Monoclinic Sn2Bi2Te4S from first principles

Sn2Bi2Te4S was built from Sn2Sb2Se5 (Cm; itself made from Ge2Sb2Te5 by substitution) by replacing Se by Te, then replacing Sb by Bi, then replacing 20% of the Te by S in an ordered pattern.

Our DFT code relaxed the cell in r2SCAN, with our DFT code's soft PAW datasets, plane waves to 500 eV, Gaussian smearing of 0.02 eV. A copy was also relaxed with PBEsol (our DFT code) and the machine-learned potential SevenNet-l3i5.

Computing times, on virtual CPUs of a shared AMD EPYC server
Method | k-points | One run
r2SCAN (our DFT code) | 5×5×4 | 2.8 min on 1 CPU
PBEsol (our DFT code) | 5×5×4 | 1.8 min on 1 CPU
HSE06 (VASP) | 3×3×2 | not given
SevenNet-l3i5 | n/a | under 1 s on 1 CPU
One run is the wall time to compute the 9-atom cell from scratch, at fixed geometry with those k-points, plus any analysis of its bands, orbitals and charges, which differs between methods.

A machine-learned potential finds that this structure, once disturbed, distorts and gains at least 11 meV per atom. The formation energy's elemental references include the S8 molecule.

Property | r2SCAN | PBEsol | SevenNet-l3i5
Formation energy (eV/atom) | −0.230 | −0.213 | −0.229
Volume per atom (Å³) | 34.15 | 32.28 | 34.37

It has no band gap in r2SCAN.

At 0 K, r2SCAN finds it unstable, with imaginary vibration at the zone centre (down to 71i cm⁻¹).

The crystal is monoclinic (Cm). Its primitive cell in fractional coordinates:
a, b, c = 7.7, 7.7, 9.945 Å; α, β, γ = 130.34°, 130.34°, 47.5°
S 0.3703 0.3703 0.5607
Te 0.2044 0.2044 0.8009
Te 0.9977 0.9977 0.9917
Te 0.8059 0.8059 0.2019
Te 0.606 0.606 0.3933
Sn 0.501 0.501 0.0077
Sn 0.2883 0.2883 0.2216
Bi 0.1216 0.1216 0.4335
Bi 0.9048 0.9048 0.5886

Sn has 1 S at 2.68 to 3.40 and 5 Te at 2.96 to 3.49 Å.